Relaxed structures: Ta2WMo2

Films of Ta2WMo2 with (010) faces were cut to different thicknesses. Each has the bulk's composition, and bare surfaces. Indices refer to the conventional cell of the ordered crystal (Fmm2). The in-plane lattice was held at the bulk's, and all atoms relaxed.

Ta2WMo2 (Fmm2), relaxed in r2SCAN+SOC:
{"group": "Fmm2", "cell": {"a": 3.203, "b": 4.601, "c": 22.404}, "sites": [["Mo", "4a", 0, 0, 0.0014], ["Mo", "4a", 0, 0, 0.8003], ["Ta", "4a", 0, 0, 0.1997], ["Ta", "4a", 0, 0, 0.4005], ["W", "4a", 0, 0, 0.598]]}

The (010) surface of Ta2WMo2 (Fmm2), 4.6 Å film, relaxed in r2SCAN:
10
Lattice="11.323 -0.0008 0 -0.4525 3.1697 0 0 0 15.2808" pbc="T T F"
Ta 4.302 2.231 6.473
Ta 8.558 2.839 6.475
Mo 6.665 0.951 6.553
W 2.276 0.325 6.671
Mo 11.037 1.576 6.684
W 2.05 1.91 8.61
Mo 10.811 3.16 8.597
Mo 6.439 2.536 8.728
Ta 4.528 0.646 8.808
Ta 8.784 1.254 8.806

The (010) surface of Ta2WMo2 (Fmm2), 4.6 Å film, relaxed in PBEsol:
10
Lattice="11.268 0 0 -0.4501 3.1527 0 0 0 15.2808" pbc="T T F"
Ta 4.248 2.215 6.486
Ta 8.555 2.83 6.486
Mo 6.634 0.947 6.597
W 2.245 0.32 6.663
Mo 10.997 1.57 6.674
W 2.02 1.897 8.618
Mo 10.772 3.146 8.607
Mo 6.409 2.523 8.684
Ta 4.473 0.639 8.795
Ta 8.78 1.253 8.795

The (010) surface of Ta2WMo2 (Fmm2), 4.6 Å film, relaxed in r2SCAN+SOC:
10
Lattice="11.3155 -0.0023 0 -0.4526 3.1706 0 0 0 15.2808" pbc="T T F"
Ta 4.286 2.229 6.474
Ta 8.565 2.84 6.476
Mo 6.66 0.951 6.565
W 2.269 0.324 6.664
Mo 11.035 1.575 6.679
W 2.042 1.909 8.617
Mo 10.809 3.161 8.602
Mo 6.434 2.536 8.716
Ta 4.512 0.644 8.806
Ta 8.791 1.255 8.804

The (010) surface of Ta2WMo2 (Fmm2), 6.8 Å film, relaxed in r2SCAN:
15
Lattice="11.323 -0.0008 0 -0.4525 3.1697 0 0 0 17.5617" pbc="T T F"
Ta 4.221 2.22 6.444
Ta 8.642 2.851 6.44
W 2.177 0.311 6.618
Mo 6.665 0.951 6.553
Mo -0.194 1.59 6.601
Ta 4.462 0.637 8.781
Ta 8.866 1.266 8.781
W 1.986 1.901 8.781
Mo 6.438 2.536 8.781
Mo 10.865 3.168 8.781
W 2.177 0.311 10.944
Mo 6.665 0.951 11.009
Mo -0.194 1.59 10.961
Ta 4.221 2.22 11.118
Ta 8.642 2.851 11.122

The (010) surface of Ta2WMo2 (Fmm2), 6.8 Å film, relaxed in PBEsol:
15
Lattice="11.268 0 0 -0.4501 3.1527 0 0 0 17.5617" pbc="T T F"
Ta 4.198 2.208 6.462
Ta 8.607 2.837 6.456
W 2.168 0.31 6.626
Mo 6.634 0.947 6.583
Mo -0.199 1.58 6.619
Ta 4.437 0.633 8.781
Ta 8.826 1.26 8.781
W 1.976 1.891 8.781
Mo 6.407 2.523 8.781
Mo 10.813 3.152 8.781
W 2.168 0.31 10.936
Mo -0.199 1.58 10.942
Mo 6.634 0.947 10.978
Ta 4.198 2.208 11.1
Ta 8.607 2.837 11.105

The (010) surface of Ta2WMo2 (Fmm2), 6.8 Å film, relaxed in r2SCAN+SOC:
15
Lattice="11.3155 -0.0023 0 -0.4526 3.1706 0 0 0 17.5617" pbc="T T F"
Ta 4.22 2.22 6.446
Ta 8.637 2.851 6.441
W 2.174 0.31 6.615
Mo 6.662 0.951 6.557
Mo -0.196 1.59 6.6
Ta 4.456 0.636 8.781
Ta 8.862 1.265 8.781
W 1.984 1.901 8.781
Mo 6.434 2.536 8.781
Mo 10.857 3.167 8.781
W 2.174 0.31 10.947
Mo 6.662 0.951 11.005
Mo -0.196 1.59 10.962
Ta 4.22 2.22 11.116
Ta 8.637 2.851 11.121

The (010) surface of Ta2WMo2 (Fmm2), 9.1 Å film, relaxed in r2SCAN:
20
Lattice="11.323 -0.0008 0 -0.4525 3.1697 0 0 0 19.8425" pbc="T T F"
Ta 4.202 2.217 6.442
Ta 8.663 2.854 6.439
W 2.18 0.311 6.616
Mo 6.664 0.951 6.577
Mo -0.197 1.589 6.592
Ta 8.876 1.267 8.748
Mo 0.011 0.002 8.77
Ta 4.451 0.635 8.751
W 1.968 1.898 8.777
Mo 6.439 2.536 8.752
W 2.194 0.313 11.066
Mo 6.665 0.951 11.091
Mo -0.215 1.586 11.073
Ta 4.225 2.22 11.091
Ta 8.649 2.852 11.094
W 1.954 1.896 13.226
Mo 0.029 0.004 13.251
Mo 6.438 2.536 13.265
Ta 4.428 0.632 13.4
Ta 8.889 1.269 13.404

The (010) surface of Ta2WMo2 (Fmm2), 9.1 Å film, relaxed in PBEsol:
20
Lattice="11.268 0 0 -0.4501 3.1527 0 0 0 19.8425" pbc="T T F"
Ta 4.183 2.206 6.471
Ta 8.623 2.839 6.469
W 2.171 0.31 6.635
Mo 6.631 0.947 6.607
Mo -0.201 1.58 6.619
Mo 0.01 0.001 8.779
Ta 4.429 0.632 8.761
Ta 8.833 1.261 8.759
W 1.958 1.888 8.786
Mo 6.408 2.523 8.761
W 2.183 0.312 11.056
Mo 6.633 0.947 11.082
Mo -0.215 1.578 11.064
Ta 4.204 2.209 11.081
Ta 8.608 2.837 11.083
Mo 0.024 0.003 13.224
W 1.946 1.886 13.207
Mo 6.406 2.523 13.236
Ta 4.408 0.629 13.371
Ta 8.848 1.263 13.374

The (010) surface of Ta2WMo2 (Fmm2), 9.1 Å film, relaxed in r2SCAN+SOC:
20
Lattice="11.3155 -0.0023 0 -0.4526 3.1706 0 0 0 19.8425" pbc="T T F"
Ta 4.203 2.218 6.443
Ta 8.655 2.853 6.437
W 2.179 0.311 6.615
Mo 6.66 0.951 6.575
Mo -0.199 1.589 6.593
Ta 8.869 1.266 8.749
Mo 0.01 0.001 8.77
Ta 4.448 0.635 8.752
W 1.967 1.898 8.777
Mo 6.434 2.536 8.752
W 2.193 0.313 11.065
Mo 6.661 0.951 11.09
Mo -0.217 1.587 11.072
Ta 4.221 2.22 11.09
Ta 8.642 2.851 11.094
Mo 0.027 0.004 13.249
W 1.952 1.896 13.227
Mo 6.434 2.536 13.267
Ta 4.429 0.632 13.4
Ta 8.882 1.268 13.405
